Relaxed structures: Zr2InN

Films of Zr2InN with (11-20) faces were cut to different thicknesses. Each has the bulk's composition, and bare surfaces. Indices refer to the conventional cell of the ordered crystal (R-3m). The in-plane lattice was held at the bulk's, and all atoms relaxed.

Zr2InN (R-3m), relaxed in r2SCAN:
{"group": "R-3m", "cell": {"a": 3.282, "c": 22.479}, "sites": [["In", "3a", 0, 0, 0], ["N", "3b", 0, 0, 0.5], ["Zr", "6c", 0, 0, 0.2226]]}

The (11-20) surface of Zr2InN (R-3m), 4.9 Å film, relaxed in r2SCAN:
12
Lattice="7.729 -0.0015 0 -1.3928 5.5117 0 0 0 16.2539" pbc="T T F"
In -0.696 2.756 6.439
N 3.864 -0.001 6.617
Zr 2.345 1.441 6.563
Zr 3.991 4.069 6.563
In 0 0 8.127
Zr 4.901 1.233 8.127
N 3.168 2.755 8.127
Zr 1.435 4.278 8.127
N 3.864 -0.001 9.637
Zr 2.345 1.441 9.691
Zr 3.991 4.069 9.691
In -0.696 2.756 9.815

The (11-20) surface of Zr2InN (R-3m), 4.9 Å film, relaxed in PBEsol:
12
Lattice="7.668 0 0 -1.3807 5.4641 0 0 0 16.2539" pbc="T T F"
In -0.69 2.732 6.453
N 3.834 0 6.621
Zr 2.32 1.428 6.585
Zr 3.967 4.036 6.585
In 0 0 8.127
Zr 4.853 1.236 8.127
N 3.144 2.732 8.127
Zr 1.435 4.228 8.127
N 3.834 0 9.633
Zr 2.32 1.428 9.668
Zr 3.967 4.036 9.668
In -0.69 2.732 9.8

The (11-20) surface of Zr2InN (R-3m), 6.5 Å film, relaxed in r2SCAN:
16
Lattice="7.729 -0.0015 0 -1.3928 5.5117 0 0 0 17.8808" pbc="T T F"
Zr 2.339 1.444 6.515
In -0.696 2.756 6.529
Zr 3.997 4.066 6.515
N 3.864 -0.001 6.64
In 0 0 7.958
Zr 4.851 1.227 8.144
N 3.168 2.755 8.068
Zr 1.485 4.283 8.144
Zr 2.181 1.527 9.737
Zr 4.155 3.983 9.737
N 3.864 -0.001 9.813
In -0.696 2.756 9.922
N 3.168 2.755 11.241
In 0 0 11.351
Zr 4.694 1.31 11.366
Zr 1.643 4.2 11.366

The (11-20) surface of Zr2InN (R-3m), 6.5 Å film, relaxed in PBEsol:
16
Lattice="7.668 0 0 -1.3807 5.4641 0 0 0 17.8808" pbc="T T F"
In -0.69 2.732 6.538
N 3.834 0 6.649
Zr 2.312 1.426 6.55
Zr 3.976 4.038 6.55
In 0 0 7.974
N 3.144 2.732 8.082
Zr 4.81 1.225 8.151
Zr 1.477 4.239 8.151
Zr 2.168 1.507 9.73
Zr 4.12 3.957 9.73
N 3.834 0 9.799
In -0.69 2.732 9.906
N 3.144 2.732 11.232
In 0 0 11.343
Zr 4.666 1.306 11.331
Zr 1.621 4.158 11.331

The (11-20) surface of Zr2InN (R-3m), 8.1 Å film, relaxed in r2SCAN:
20
Lattice="7.729 -0.0015 0 -1.3928 5.5117 0 0 0 19.5077" pbc="T T F"
In -0.696 2.756 6.392
Zr 2.319 1.434 6.532
Zr 4.018 4.076 6.532
N 3.864 -0.001 6.614
In 0 0 7.973
Zr 4.868 1.244 8.085
N 3.168 2.755 8.08
Zr 1.468 4.266 8.085
N 3.864 -0.001 9.754
Zr 2.232 1.537 9.754
In -0.696 2.756 9.754
Zr 4.104 3.973 9.754
Zr 4.868 1.244 11.423
N 3.168 2.755 11.428
Zr 1.468 4.266 11.423
In 0 0 11.535
N 3.864 -0.001 12.894
Zr 2.319 1.434 12.976
Zr 4.018 4.076 12.976
In -0.696 2.756 13.116

The (11-20) surface of Zr2InN (R-3m), 8.1 Å film, relaxed in PBEsol:
20
Lattice="7.668 0 0 -1.3807 5.4641 0 0 0 19.5077" pbc="T T F"
In -0.69 2.732 6.423
N 3.834 0 6.631
Zr 2.293 1.422 6.567
Zr 3.994 4.042 6.567
In 0 0 8.002
Zr 4.824 1.24 8.102
N 3.144 2.732 8.094
Zr 1.463 4.224 8.102
N 3.834 0 9.754
Zr 2.214 1.525 9.754
In -0.69 2.732 9.754
Zr 4.074 3.939 9.754
Zr 4.824 1.24 11.406
N 3.144 2.732 11.413
Zr 1.463 4.224 11.406
In 0 0 11.505
N 3.834 0 12.877
Zr 2.293 1.422 12.94
Zr 3.994 4.042 12.94
In -0.69 2.732 13.084

The (11-20) surface of Zr2InN (R-3m), 9.8 Å film, relaxed in r2SCAN:
24
Lattice="7.729 -0.0015 0 -1.3928 5.5117 0 0 0 21.1346" pbc="T T F"
In -0.696 2.756 6.411
Zr 2.332 1.444 6.529
Zr 4.005 4.067 6.529
N 3.864 -0.001 6.627
In 0 0 7.892
Zr 4.879 1.24 8.095
N 3.168 2.755 8.071
Zr 1.457 4.27 8.095
Zr 2.21 1.538 9.713
Zr 4.126 3.973 9.713
N 3.864 -0.001 9.767
In -0.696 2.756 9.787
In 0 0 11.348
Zr 4.822 1.217 11.422
N 3.168 2.755 11.368
Zr 1.514 4.293 11.422
Zr 2.154 1.514 13.04
Zr 4.182 3.996 13.04
N 3.864 -0.001 13.064
In -0.696 2.756 13.243
N 3.168 2.755 14.508
Zr 4.701 1.311 14.606
Zr 1.635 4.199 14.606
In 0 0 14.723

The (11-20) surface of Zr2InN (R-3m), 9.8 Å film, relaxed in PBEsol:
24
Lattice="7.668 0 0 -1.3807 5.4641 0 0 0 21.1346" pbc="T T F"
In -0.69 2.732 6.451
Zr 2.304 1.427 6.573
Zr 3.983 4.037 6.573
N 3.834 0 6.653
In 0 0 7.938
Zr 4.835 1.237 8.12
N 3.144 2.732 8.092
Zr 1.452 4.227 8.12
Zr 2.192 1.524 9.72
Zr 4.095 3.94 9.72
N 3.834 0 9.771
In -0.69 2.732 9.796
In 0 0 11.338
Zr 4.786 1.208 11.414
N 3.144 2.732 11.364
Zr 1.501 4.256 11.414
N 3.834 0 13.042
Zr 2.143 1.495 13.015
Zr 4.145 3.969 13.015
In -0.69 2.732 13.197
N 3.144 2.732 14.482
Zr 4.673 1.305 14.561
Zr 1.614 4.16 14.561
In 0 0 14.683
